Relaxed structures: MgZrGa6

One point defect at a time was put into MgZrGa6: Ga-on-Mg antisite; Mg-on-Ga antisite (site 1 of 2). The perfect cell has 32 atoms. Its lattice was held, and the atoms relaxed.

MgZrGa6 (P4/mmm), relaxed in r2SCAN+rVV10:
{"group": "P4/mmm", "cell": {"a": 5.822, "c": 4.009}, "sites": [["Ga", "2f", 0, 0.5, 0], ["Ga", "4k", 0.2463, 0.2463, 0.5], ["Mg", "1a", 0, 0, 0], ["Zr", "1c", 0.5, 0.5, 0]]}

A neutral Ga-on-Mg antisite in MgZrGa6 (P4/mmm), 32-atom cell, relaxed in r2SCAN:
{"group": "I4/mmm", "cell": {"a": 8.267, "c": 16.09}, "sites": [["Ga", "2a", 0, 0, 0], ["Ga", "8f", 0.25, 0.25, 0.25], ["Ga", "8h", 0.2479, 0.2479, 0], ["Ga", "16n", 0, 0.2442, 0.1237], ["Ga", "16n", 0, 0.2463, 0.3746], ["Mg", "2b", 0, 0, 0.5], ["Mg", "4e", 0, 0, 0.2498], ["Zr", "4c", 0, 0.5, 0], ["Zr", "4d", 0, 0.5, 0.25]]}

A neutral Ga-on-Mg antisite in MgZrGa6 (P4/mmm), 32-atom cell, relaxed in PBEsol:
{"group": "I4/mmm", "cell": {"a": 8.25, "c": 15.974}, "sites": [["Ga", "2a", 0, 0, 0], ["Ga", "8f", 0.25, 0.25, 0.25], ["Ga", "8h", 0.2483, 0.2483, 0], ["Ga", "16n", 0, 0.2459, 0.1239], ["Ga", "16n", 0, 0.2472, 0.3746], ["Mg", "2b", 0, 0, 0.5], ["Mg", "4e", 0, 0, 0.2496], ["Zr", "4c", 0, 0.5, 0], ["Zr", "4d", 0, 0.5, 0.25]]}

A neutral Ga-on-Mg antisite in MgZrGa6 (P4/mmm), 32-atom cell, relaxed in r2SCAN+rVV10:
{"group": "I4/mmm", "cell": {"a": 8.233, "c": 16.037}, "sites": [["Ga", "2a", 0, 0, 0], ["Ga", "8f", 0.25, 0.25, 0.25], ["Ga", "8h", 0.2479, 0.2479, 0], ["Ga", "16n", 0, 0.2439, 0.1238], ["Ga", "16n", 0, 0.2461, 0.3747], ["Mg", "2b", 0, 0, 0.5], ["Mg", "4e", 0, 0, 0.2498], ["Zr", "4c", 0, 0.5, 0], ["Zr", "4d", 0, 0.5, 0.25]]}

A neutral Mg-on-Ga antisite (site 1 of 2) in MgZrGa6 (P4/mmm), 32-atom cell, relaxed in r2SCAN:
{"group": "Fmmm", "cell": {"a": 11.692, "b": 11.692, "c": 16.09}, "sites": [["Ga", "4b", 0, 0, 0.5], ["Ga", "8e", 0.25, 0.25, 0], ["Ga", "8f", 0.25, 0.25, 0.25], ["Ga", "8i", 0, 0, 0.2475], ["Ga", "32p", 0.1238, 0.1258, 0.1232], ["Ga", "32p", 0.1242, 0.1286, 0.3732], ["Mg", "4a", 0, 0, 0], ["Mg", "8c", 0, 0.25, 0.25], ["Mg", "8h", 0, 0.2434, 0.5], ["Zr", "8d", 0.25, 0, 0.25], ["Zr", "8g", 0.2401, 0, 0.5]]}

A neutral Mg-on-Ga antisite (site 1 of 2) in MgZrGa6 (P4/mmm), 32-atom cell, relaxed in PBEsol:
{"group": "Fmmm", "cell": {"a": 11.668, "b": 11.668, "c": 15.974}, "sites": [["Ga", "4b", 0, 0, 0.5], ["Ga", "8e", 0.25, 0.25, 0], ["Ga", "8f", 0.25, 0.25, 0.25], ["Ga", "8i", 0, 0, 0.2477], ["Ga", "32p", 0.1244, 0.1278, 0.3733], ["Ga", "32p", 0.1248, 0.1256, 0.1234], ["Mg", "4a", 0, 0, 0], ["Mg", "8c", 0, 0.25, 0.25], ["Mg", "8h", 0, 0.2442, 0.5], ["Zr", "8d", 0.25, 0, 0.25], ["Zr", "8g", 0.2405, 0, 0.5]]}

A neutral Mg-on-Ga antisite (site 1 of 2) in MgZrGa6 (P4/mmm), 32-atom cell, relaxed in r2SCAN+rVV10:
{"group": "Fmmm", "cell": {"a": 11.643, "b": 11.643, "c": 16.037}, "sites": [["Ga", "4b", 0, 0, 0.5], ["Ga", "8e", 0.25, 0.25, 0], ["Ga", "8f", 0.25, 0.25, 0.25], ["Ga", "8i", 0, 0, 0.2476], ["Ga", "32p", 0.1237, 0.1259, 0.1233], ["Ga", "32p", 0.124, 0.1286, 0.3732], ["Mg", "4a", 0, 0, 0], ["Mg", "8c", 0, 0.25, 0.25], ["Mg", "8h", 0, 0.2436, 0.5], ["Zr", "8d", 0.25, 0, 0.25], ["Zr", "8g", 0.2403, 0, 0.5]]}
